Relaxed structures: YBiV2O8

The amount of H in YBiV2O8 was varied, by putting it in place of one O atom (site 2 of 2) in cells of 36 and 12 atoms. In each cell the atoms and the lattice relaxed.

YBiV2O8 (I-4m2), relaxed in r2SCAN+D3(BJ):
{"group": "I-4m2", "cell": {"a": 7.195, "c": 6.351}, "sites": [["Bi", "2d", 0, 0.5, 0.75], ["O", "8i", 0, 0.1799, 0.675], ["O", "8i", 0, 0.3144, 0.0815], ["V", "2b", 0, 0, 0.5], ["V", "2c", 0, 0.5, 0.25], ["Y", "2a", 0, 0, 0]]}

H substituting for O (site 2 of 2) in YBiV2O8 (I-4m2), 4.17% H, spin-polarized, relaxed in HSE06:
36
Lattice="0 7.2424 -0.0172 7.2309 0 0 3.6154 3.6439 -9.5238" pbc="T T T"
V 7.231 7.273 -9.531
O 3.615 8.542 -9.17
H 3.615 5.995 -9.02
O 7.231 5.979 -8.44
O 7.231 8.567 -8.434
Bi 7.231 3.642 -7.92
V 3.615 7.275 -7.857
O 4.893 3.635 -7.483
O 9.568 3.635 -7.483
O 4.996 7.245 -6.873
O 9.465 7.245 -6.873
V 3.615 3.636 -6.358
Y 7.231 7.28 -6.346
O 7.231 2.331 -5.851
O 7.231 4.99 -5.839
O 3.615 2.339 -5.264
O 3.615 4.922 -5.262
V 7.231 3.656 -4.772
Bi 3.615 7.257 -4.731
O 5.939 7.305 -4.261
O 8.523 7.305 -4.261
O 5.89 3.646 -3.734
O 8.572 3.646 -3.734
Y 3.615 3.621 -3.181
V 7.231 7.263 -3.164
O 3.615 5.916 -2.665
O 3.615 1.331 -2.646
O 7.231 5.906 -2.124
O 7.231 1.223 -1.967
Bi 7.231 3.707 -1.557
V 3.615 7.241 -1.594
O 2.326 3.624 -1.115
O 4.905 3.624 -1.115
O 2.285 7.23 -0.538
O 4.946 7.23 -0.538
Y 7.231 7.071 -0.027

H substituting for O (site 2 of 2) in YBiV2O8 (I-4m2), 4.17% H, spin-polarized, relaxed in PBEsol:
36
Lattice="0 7.2268 -0.0212 7.2192 0 0 3.6096 3.6414 -9.4881" pbc="T T T"
V 7.219 7.258 -9.492
O 3.61 8.551 -9.115
H 3.61 5.96 -9.024
O 7.219 5.964 -8.381
O 7.219 8.56 -8.384
Bi 7.219 3.645 -7.894
V 3.61 7.242 -7.865
O 4.894 3.633 -7.465
O 9.544 3.633 -7.465
O 4.984 7.212 -6.867
O 9.454 7.212 -6.867
V 3.61 3.629 -6.333
Y 7.219 7.271 -6.326
O 7.219 2.316 -5.831
O 7.219 5 -5.817
O 3.61 2.322 -5.233
O 3.61 4.913 -5.211
V 7.219 3.652 -4.75
Bi 3.61 7.234 -4.726
O 5.922 7.304 -4.277
O 8.517 7.304 -4.277
O 5.869 3.634 -3.701
O 8.569 3.634 -3.701
Y 3.61 3.61 -3.169
V 7.219 7.272 -3.161
O 3.61 5.888 -2.659
O 3.61 1.34 -2.648
O 7.219 5.922 -2.11
O 7.219 1.259 -1.939
Bi 7.219 3.668 -1.557
V 3.61 7.229 -1.59
O 2.314 3.605 -1.12
O 4.905 3.605 -1.12
O 2.267 7.226 -0.526
O 4.952 7.226 -0.526
Y 7.219 7.078 -0.028

H substituting for O (site 2 of 2) in YBiV2O8 (I-4m2), 4.17% H, spin-polarized, relaxed in r2SCAN:
36
Lattice="0 7.2331 -0.0193 7.2314 0 0 3.6157 3.6419 -9.5579" pbc="T T T"
V 7.231 7.266 -9.564
O 3.616 8.54 -9.194
H 3.616 5.968 -9.069
O 7.231 5.967 -8.461
O 7.231 8.568 -8.46
Bi 7.231 3.643 -7.95
V 3.616 7.248 -7.902
O 4.902 3.632 -7.512
O 9.561 3.632 -7.512
O 4.999 7.23 -6.907
O 9.464 7.23 -6.907
V 3.616 3.629 -6.38
Y 7.231 7.275 -6.37
O 7.231 2.322 -5.873
O 7.231 4.998 -5.858
O 3.616 2.323 -5.278
O 3.616 4.92 -5.27
V 7.231 3.654 -4.786
Bi 3.616 7.245 -4.756
O 5.931 7.304 -4.289
O 8.532 7.304 -4.289
O 5.882 3.64 -3.739
O 8.581 3.64 -3.739
Y 3.616 3.615 -3.192
V 7.231 7.265 -3.181
O 3.616 1.339 -2.66
O 3.616 5.898 -2.676
O 7.231 5.907 -2.131
O 7.231 1.247 -1.972
Bi 7.231 3.688 -1.564
V 3.616 7.234 -1.6
O 2.319 3.615 -1.122
O 4.912 3.615 -1.122
O 2.276 7.227 -0.536
O 4.956 7.227 -0.536
Y 7.231 7.077 -0.026

H substituting for O (site 2 of 2) in YBiV2O8 (I-4m2), 4.17% H, spin-polarized, relaxed in r2SCAN+D3(BJ):
36
Lattice="0 7.2049 -0.0216 7.2078 0 0 3.6039 3.6308 -9.5414" pbc="T T T"
V 7.208 7.239 -9.549
O 3.604 8.512 -9.175
H 3.604 5.935 -9.059
O 7.208 5.943 -8.445
O 7.208 8.541 -8.446
Bi 7.208 3.633 -7.938
V 3.604 7.213 -7.895
O 4.889 3.621 -7.499
O 9.527 3.621 -7.499
O 4.984 7.197 -6.9
O 9.431 7.197 -6.9
V 3.604 3.615 -6.369
Y 7.208 7.25 -6.361
O 7.208 2.313 -5.863
O 7.208 4.986 -5.847
O 3.604 2.31 -5.269
O 3.604 4.903 -5.258
V 7.208 3.643 -4.777
Bi 3.604 7.216 -4.753
O 5.909 7.282 -4.285
O 8.506 7.282 -4.285
O 5.86 3.627 -3.731
O 8.556 3.627 -3.731
Y 3.604 3.601 -3.187
V 7.208 7.243 -3.177
O 3.604 1.337 -2.657
O 3.604 5.872 -2.671
O 7.208 5.888 -2.13
O 7.208 1.252 -1.965
Bi 7.208 3.672 -1.564
V 3.604 7.208 -1.6
O 2.308 3.599 -1.121
O 4.899 3.599 -1.121
O 2.265 7.203 -0.535
O 4.942 7.203 -0.535
Y 7.208 7.057 -0.027

H substituting for O (site 2 of 2) in YBiV2O8 (I-4m2), 12.5% H, spin-polarized, relaxed in HSE06:
12
Lattice="-3.6256 3.6414 3.1521 3.6256 -3.6867 3.2016 3.6256 3.6867 -3.2016" pbc="T T T"
O 2.341 3.709 -1.126
Y 0 7.157 -0.048
O 0 4.987 0.341
H 0 2.44 0.476
O 3.626 2.293 1.016
Bi 3.626 0.089 1.687
V 0 3.705 1.663
O 1.285 0.022 2.076
O -1.405 3.633 2.6
O 1.405 3.633 2.6
V 0 -0.019 3.199
O 0 1.193 4.354

H substituting for O (site 2 of 2) in YBiV2O8 (I-4m2), 12.5% H, spin-polarized, relaxed in PBEsol:
12
Lattice="-3.6224 3.6108 3.1098 3.6224 -3.6824 3.1893 3.6224 3.6824 -3.1893" pbc="T T T"
O 2.33 3.71 -1.147
Y 0 7.146 -0.069
O 0 4.983 0.35
H 0 2.38 0.438
O 3.622 2.306 1.006
V 0 3.657 1.598
Bi 3.622 0.034 1.657
O 1.292 0.028 2.042
O -1.395 3.577 2.557
O 1.395 3.577 2.558
V 0 -0.003 3.176
O 0 1.21 4.375

H substituting for O (site 2 of 2) in YBiV2O8 (I-4m2), 12.5% H, spin-polarized, relaxed in r2SCAN:
12
Lattice="-3.6302 3.6149 3.1502 3.6302 -3.6726 3.2144 3.6302 3.6726 -3.2144" pbc="T T T"
O 2.337 3.698 -1.141
Y 0 7.14 -0.056
O 0 4.965 0.347
H 0 2.392 0.46
O 3.63 2.285 1.016
V 0 3.66 1.645
Bi 3.63 0.062 1.683
O 1.293 0.026 2.074
O -1.407 3.599 2.597
O 1.407 3.599 2.597
V 0 -0.012 3.204
O 0 1.208 4.379

H substituting for O (site 2 of 2) in YBiV2O8 (I-4m2), 12.5% H, spin-polarized, relaxed in r2SCAN+D3(BJ):
12
Lattice="-3.6197 3.5886 3.1385 3.6197 -3.6536 3.2114 3.6197 3.6536 -3.2114" pbc="T T T"
O 2.327 3.683 -1.142
Y 0 7.106 -0.062
O 0 4.935 0.345
H 0 2.358 0.454
O 3.62 2.27 1.008
V 0 3.625 1.632
Bi 3.62 0.056 1.673
O 1.292 0.03 2.069
O -1.405 3.568 2.586
O 1.405 3.568 2.586
V 0 -0.01 3.197
O 0 1.207 4.376
